Relaxed structures: AuAl

In AuAl, every Al atom was replaced by Zn, In or Sn. Each began in the structure of AuAl, and the atoms and the lattice relaxed within its symmetry.

AuAl (P4/nmm), relaxed in SG4 (VASP):
{"group": "P4/nmm", "origin": 2, "cell": {"a": 3.524, "c": 5.27}, "sites": [["Al", "2c", 0.25, 0.25, 0.3453], ["Au", "2c", 0.25, 0.25, 0.8351]]}

AuAl (P4/nmm), relaxed in HSEsol (our DFT code):
{"group": "P4/nmm", "origin": 2, "cell": {"a": 3.519, "c": 5.244}, "sites": [["Al", "2c", 0.25, 0.25, 0.3458], ["Au", "2c", 0.25, 0.25, 0.8366]]}

AuAl (P4/nmm), relaxed in HSE06 (our DFT code):
{"group": "P4/nmm", "origin": 2, "cell": {"a": 3.552, "c": 5.278}, "sites": [["Al", "2c", 0.25, 0.25, 0.3452], ["Au", "2c", 0.25, 0.25, 0.8345]]}

AuAl (P4/nmm), relaxed in optB88-vdW (CP2K):
{"group": "P4/nmm", "origin": 2, "cell": {"a": 3.631, "c": 5.285}, "sites": [["Al", "2c", 0.25, 0.25, 0.3327], ["Au", "2c", 0.25, 0.25, 0.8213]]}

AuZn (P4/nmm), unstable to distortion according to a learned potential, relaxed in r2SCAN (our DFT code):
{"group": "P4/nmm", "origin": 2, "cell": {"a": 3.435, "c": 5.484}, "sites": [["Au", "2c", 0.25, 0.25, 0.84], ["Zn", "2c", 0.25, 0.25, 0.3587]]}

AuZn (P4/nmm), unstable to distortion according to a learned potential, relaxed in PBEsol (our DFT code):
{"group": "P4/nmm", "origin": 2, "cell": {"a": 3.39, "c": 5.479}, "sites": [["Au", "2c", 0.25, 0.25, 0.8447], ["Zn", "2c", 0.25, 0.25, 0.3628]]}

AuZn (P4/nmm), unstable to distortion according to a learned potential, relaxed in SG4 (VASP):
{"group": "P4/nmm", "origin": 2, "cell": {"a": 3.37, "c": 5.513}, "sites": [["Au", "2c", 0.25, 0.25, 0.8468], ["Zn", "2c", 0.25, 0.25, 0.3651]]}

AuZn (P4/nmm), unstable to distortion according to a learned potential, relaxed in r2SCAN+SOC (our DFT code):
{"group": "P4/nmm", "origin": 2, "cell": {"a": 3.43, "c": 5.461}, "sites": [["Au", "2c", 0.25, 0.25, 0.8413], ["Zn", "2c", 0.25, 0.25, 0.3588]]}

AuZn (P4/nmm), unstable to distortion according to a learned potential, relaxed in HSEsol (our DFT code):
{"group": "P4/nmm", "origin": 2, "cell": {"a": 3.351, "c": 5.589}, "sites": [["Au", "2c", 0.25, 0.25, 0.8455], ["Zn", "2c", 0.25, 0.25, 0.3649]]}

AuZn (P4/nmm), unstable to distortion according to a learned potential, relaxed in HSE06 (our DFT code):
{"group": "P4/nmm", "origin": 2, "cell": {"a": 3.4, "c": 5.646}, "sites": [["Au", "2c", 0.25, 0.25, 0.8446], ["Zn", "2c", 0.25, 0.25, 0.3638]]}

AuZn (P4/nmm), unstable to distortion according to a learned potential, relaxed in optB88-vdW (CP2K):
{"group": "P4/nmm", "origin": 2, "cell": {"a": 3.502, "c": 5.513}, "sites": [["Au", "2c", 0.25, 0.25, 0.841], ["Zn", "2c", 0.25, 0.25, 0.3561]]}

AuIn (P4/nmm), unstable to distortion according to a learned potential, relaxed in PBEsol (our DFT code):
{"group": "P4/nmm", "origin": 2, "cell": {"a": 3.855, "c": 5.555}, "sites": [["Au", "2c", 0.25, 0.25, 0.8312], ["In", "2c", 0.25, 0.25, 0.3284]]}

AuIn (P4/nmm), unstable to distortion according to a learned potential, relaxed in SG4 (VASP):
{"group": "P4/nmm", "origin": 2, "cell": {"a": 3.826, "c": 5.562}, "sites": [["Au", "2c", 0.25, 0.25, 0.8394], ["In", "2c", 0.25, 0.25, 0.3351]]}

AuIn (P4/nmm), unstable to distortion according to a learned potential, relaxed in r2SCAN+SOC (our DFT code):
{"group": "P4/nmm", "origin": 2, "cell": {"a": 3.936, "c": 5.554}, "sites": [["Au", "2c", 0.25, 0.25, 0.8124], ["In", "2c", 0.25, 0.25, 0.3131]]}

AuIn (P4/nmm), unstable to distortion according to a learned potential, relaxed in HSEsol (our DFT code):
{"group": "P4/nmm", "origin": 2, "cell": {"a": 3.82, "c": 5.56}, "sites": [["Au", "2c", 0.25, 0.25, 0.8399], ["In", "2c", 0.25, 0.25, 0.3353]]}

AuIn (P4/nmm), unstable to distortion according to a learned potential, relaxed in HSE06 (our DFT code):
{"group": "P4/nmm", "origin": 2, "cell": {"a": 3.884, "c": 5.624}, "sites": [["Au", "2c", 0.25, 0.25, 0.8348], ["In", "2c", 0.25, 0.25, 0.3314]]}

AuSn (I4/mmm), unstable to distortion according to a learned potential, relaxed in r2SCAN (our DFT code):
{"group": "I4/mmm", "cell": {"a": 4.027, "c": 5.685}, "sites": [["Au", "2a", 0, 0, 0], ["Sn", "2b", 0, 0, 0.5]]}

AuSn (I4/mmm), unstable to distortion according to a learned potential, relaxed in SG4 (VASP):
{"group": "I4/mmm", "cell": {"a": 3.984, "c": 5.627}, "sites": [["Au", "2a", 0, 0, 0], ["Sn", "2b", 0, 0, 0.5]]}

AuSn (I4/mmm), unstable to distortion according to a learned potential, relaxed in WC (GPAW):
{"group": "I4/mmm", "cell": {"a": 4.003, "c": 5.648}, "sites": [["Au", "2a", 0, 0, 0], ["Sn", "2b", 0, 0, 0.5]]}

AuSn (I4/mmm), unstable to distortion according to a learned potential, relaxed in r2SCAN+SOC (our DFT code):
{"group": "I4/mmm", "cell": {"a": 4.015, "c": 5.668}, "sites": [["Au", "2a", 0, 0, 0], ["Sn", "2b", 0, 0, 0.5]]}

AuSn (I4/mmm), unstable to distortion according to a learned potential, relaxed in HSEsol (our DFT code):
{"group": "I4/mmm", "cell": {"a": 3.983, "c": 5.637}, "sites": [["Au", "2a", 0, 0, 0], ["Sn", "2b", 0, 0, 0.5]]}

AuSn (I4/mmm), unstable to distortion according to a learned potential, relaxed in HSE06 (our DFT code):
{"group": "I4/mmm", "cell": {"a": 4.03, "c": 5.704}, "sites": [["Au", "2a", 0, 0, 0], ["Sn", "2b", 0, 0, 0.5]]}

AuZn (P4/nmm), held on the lattice of AuAl, relaxed in r2SCAN (our DFT code):
{"group": "P4/nmm", "origin": 2, "cell": {"a": 3.568, "c": 5.266}, "sites": [["Au", "2c", 0.25, 0.25, 0.8397], ["Zn", "2c", 0.25, 0.25, 0.3493]]}

AuZn (P4/nmm), held on the lattice of AuAl, relaxed in PBEsol (our DFT code):
{"group": "P4/nmm", "origin": 2, "cell": {"a": 3.543, "c": 5.261}, "sites": [["Au", "2c", 0.25, 0.25, 0.8451], ["Zn", "2c", 0.25, 0.25, 0.3533]]}

AuZn (P4/nmm), held on the lattice of AuAl, relaxed in SG4 (VASP):
{"group": "P4/nmm", "origin": 2, "cell": {"a": 3.524, "c": 5.27}, "sites": [["Au", "2c", 0.25, 0.25, 0.8483], ["Zn", "2c", 0.25, 0.25, 0.3567]]}

AuZn (P4/nmm), held on the lattice of AuAl, relaxed in r2SCAN+SOC (our DFT code):
{"group": "P4/nmm", "origin": 2, "cell": {"a": 3.561, "c": 5.243}, "sites": [["Au", "2c", 0.25, 0.25, 0.8418], ["Zn", "2c", 0.25, 0.25, 0.3505]]}

AuZn (P4/nmm), held on the lattice of AuAl, relaxed in HSEsol (our DFT code):
{"group": "P4/nmm", "origin": 2, "cell": {"a": 3.518, "c": 5.245}, "sites": [["Au", "2c", 0.25, 0.25, 0.8498], ["Zn", "2c", 0.25, 0.25, 0.3566]]}

AuZn (P4/nmm), held on the lattice of AuAl, relaxed in HSE06 (our DFT code):
{"group": "P4/nmm", "origin": 2, "cell": {"a": 3.552, "c": 5.278}, "sites": [["Au", "2c", 0.25, 0.25, 0.8495], ["Zn", "2c", 0.25, 0.25, 0.3565]]}

AuZn (P4/nmm), held on the lattice of AuAl, relaxed in optB88-vdW (CP2K):
{"group": "P4/nmm", "origin": 2, "cell": {"a": 3.632, "c": 5.286}, "sites": [["Au", "2c", 0.25, 0.25, 0.8402], ["Zn", "2c", 0.25, 0.25, 0.3475]]}
